Relaxed structures: AuInSe2

In AuInSe2, every In atom was replaced by Al or Ga. Each began in the structure of AuInSe2, and the atoms and the lattice relaxed within its symmetry.

AuInSe2 (P3m1), unstable to distortion according to a learned potential, relaxed in PBE (VASP) (doubtful):
{"group": "P3m1", "cell": {"a": 4.364, "c": 7.271}, "sites": [["Au", "1c", "2/3", "1/3", 0.9306], ["In", "1a", 0, 0, 0.5347], ["Se", "1a", 0, 0, 0.8991], ["Se", "1c", "2/3", "1/3", 0.3874]]}

AuAlSe2 (P3m1), unstable to distortion according to a learned potential, relaxed in PBE (VASP) (doubtful):
{"group": "P3m1", "cell": {"a": 4.247, "c": 6.917}, "sites": [["Al", "1a", 0, 0, 0.5314], ["Au", "1c", "2/3", "1/3", 0.9395], ["Se", "1a", 0, 0, 0.8805], ["Se", "1c", "2/3", "1/3", 0.4003]]}

AuGaSe2 (P3m1), held on the lattice of AuInSe2, relaxed in PBE (VASP) (doubtful):
{"group": "P3m1", "cell": {"a": 4.364, "c": 7.272}, "sites": [["Au", "1c", "2/3", "1/3", 0.9162], ["Ga", "1a", 0, 0, 0.5381], ["Se", "1a", 0, 0, 0.8818], ["Se", "1c", "2/3", "1/3", 0.4156]]}
